Crystal record: Hg2CrO4 (I4/mmm)

Hg2CrO4 was derived from Cd2CrO4 (I4/mmm; itself made from Sr2VO4 by substitution) by replacing Cd by Hg.

How was it computed?
Structure relaxed by PBE in the program Quantum ESPRESSO. Also run on that structure: revPBE+U (VASP; U = 3.7 eV on Cr d).

Computing times, on virtual CPUs of a shared server
Method | k-points | One run
PBE (Quantum ESPRESSO) | 10×10×10 | 3 min on 8 CPUs
revPBE+U (VASP) | 10×10×10 | not given
TPSS (VASP) | 10×10×10 | not given
One run is the wall time to compute the 7-atom cell from scratch, at fixed geometry with those k-points, plus any analysis of its bands, orbitals and charges, which differs between methods.

A machine-learned potential finds that this structure, once disturbed, distorts and gains at least 109 meV per atom. The density of states is a broadened average over interpolated bands, and can be 20% or more from the value at the Fermi level itself. PBE often misses the gap of magnetic compounds like this one. The spins were started parallel, and another order may lie lower.

Where are the atoms?
The crystal is tetragonal (I4/mmm). Its primitive cell in extended XYZ format, in Å:
7
Lattice="0 -3.5658 0 -3.5658 0 0 1.7829 -1.7829 -7.2017" pbc="T T T"
O 0 -3.566 -2.048
O -1.783 -1.783 -5.154
O -1.783 0 0
O 0 -1.783 0
Cr 0 0 0
Hg 0 -3.566 -4.818
Hg -1.783 -1.783 -2.384

What does the calculation predict?
Property | Method and value
Formation energy (eV/atom) | PBE gives −0.751
Spin moment per atom (μB) | PBE gives 0.14, revPBE+U gives 0.22
Volume per atom (Å³) | PBE gives 13.08
Density of states at E_F (states/eV per atom) | PBE gives 0.33, revPBE+U gives 0.31

It has no band gap in PBE, and the states at the Fermi level are mainly Cr d, O p and Hg s. Local-orbital PBE in the program SIESTA disagrees on the formation energy, giving −0.969 eV/atom. The machine-learned potential MACE-MPA-0 has no result, as it relaxes the crystal to another structure.